Sb2CO5 (Imm2)

The starting structure is that of Bi2CO5 (Imm2), with Bi replaced by Sb.

How was it computed?
Structure relaxed by PBE+D3(BJ) in the program VASP. Also run on that structure: r2SCAN+D3(BJ) (VASP). Relaxed separately: the machine-learned potential SevenNet-0+D3(BJ).

Computing times, on virtual CPUs of a shared server
Method | k-points | One run
PBE+D3(BJ) (VASP) | 7×7×7 | 1.7 min on 1 CPU
r2SCAN+D3(BJ) (VASP) | 7×7×7 | 3.4 min on 2 CPUs
SevenNet-0+D3(BJ) | n/a | under 1 s on 1 CPU
One run is the wall time to compute the 8-atom cell from scratch, at fixed geometry with those k-points, plus any analysis of its bands, orbitals and charges, which differs between methods.

A machine-learned potential finds that this structure, once disturbed, distorts and gains at least 133 meV per atom. The formation energy's elemental references include diamond-cubic C.

Where are the atoms?
The crystal is orthorhombic (Imm2). Its primitive cell in extended XYZ format, in Å:
8
Lattice="-3.4301 0 0 0 4.5144 0 1.715 -2.2572 -6.7357" pbc="T T T"
C -1.715 0 -2.144
O -1.715 0 -0.862
O -1.715 3.412 -2.813
O -1.715 2.257 -5.506
O 0 0 -5.218
O -1.715 1.103 -2.813
Sb 0 2.257 -4.076
Sb -1.715 0 -6.446

What does the calculation predict?
Property | PBE+D3(BJ) | SevenNet-0+D3(BJ) | r2SCAN+D3(BJ)
Band gap (eV) | 1.08 | n/a | 1.28
Formation energy (eV/atom) | −1.203 | −1.239 | n/a
Volume per atom (Å³) | 13.04 | 12.97 | n/a
Harmonic-mean electron mass (m_e) | 0.557 | n/a | n/a

In PBE+D3(BJ) the gap is indirect; the valence edge is mainly O p and Sb s; the conduction edge is mainly Sb p.

What is known of its stability?
At 0 K, SevenNet-0+D3(BJ) finds it unstable, with imaginary vibration at the zone centre (down to 238i cm⁻¹).